Computed properties of Mo2CoNi2Si4 (Imm2)

Mo2CoNi2Si4 was derived from W2CoNi2Si4 (Imm2; itself made from NiSi2 by substitution) by replacing W by Mo.

Method
Structure relaxed by r2SCAN in our DFT code. Relaxed separately: the hybrid HSE06 (our DFT code) and PBEsol (our DFT code).

Computing times, on virtual CPUs of a shared AMD EPYC server
Method | k-points | One run
r2SCAN (our DFT code) | 9×9×9 | 2.8 min on 1 CPU
PBEsol (our DFT code) | 9×9×9 | 2 min on 1 CPU
HSE06 (our DFT code) | 9×9×9 | 97 s on 12 CPUs
One run is the wall time to compute the 9-atom cell from scratch, at fixed geometry with those k-points, plus any analysis of its bands, orbitals and charges, which differs between methods.

The properties listed below are for a state with no moment on Co or Ni. HSE06 tends to make a metal's bands too wide and its moments too large, so a GGA is often nearer to measurement. The density of states is a broadened average over interpolated bands, and can be 20% or more from the value at the Fermi level itself.

Structure
data_Mo2CoNi2Si4
_symmetry_space_group_name_H-M 'Imm2'
_symmetry_Int_Tables_number 44
_cell_length_a 3.662
_cell_length_b 5.583
_cell_length_c 12.187
_cell_angle_alpha 90
_cell_angle_beta 90
_cell_angle_gamma 90
loop_
_atom_site_label
_atom_site_fract_x
_atom_site_fract_y
_atom_site_fract_z
Si1 0 0.2362 0.4996
Si2 0 0.2435 0.1671
Co1 0 0 0.6527
Ni1 0 0 0.0165
Ni2 0 0 0.3317
Mo1 0 0.2122 0.8328

Properties
Formation energy (eV/atom): r2SCAN gives −0.113, HSE06 gives −0.053, PBEsol gives −0.206
Volume per atom (Å³): r2SCAN gives 13.84, HSE06 gives 13.69, PBEsol gives 13.71
Bulk modulus (GPa): r2SCAN gives 190, PBEsol gives 191
Density of states within 0.4 eV of E_F (states/eV per atom): r2SCAN gives 0.47, HSE06 gives 0.35, PBEsol gives 0.53
Shear modulus (GPa): r2SCAN gives 73, PBEsol gives 69

It has no band gap in r2SCAN, and the states at the Fermi level are mainly Mo d and Ni d. It has none in HSE06 either. VdW-DF2 in the program VASP disagrees on the volume per atom, giving 15.17 Å³. The machine-learned potential PET-OMat-S disagrees on the shear modulus, giving 49 GPa.

Stability
At 0 K, PBEsol finds no imaginary vibration at the zone centre.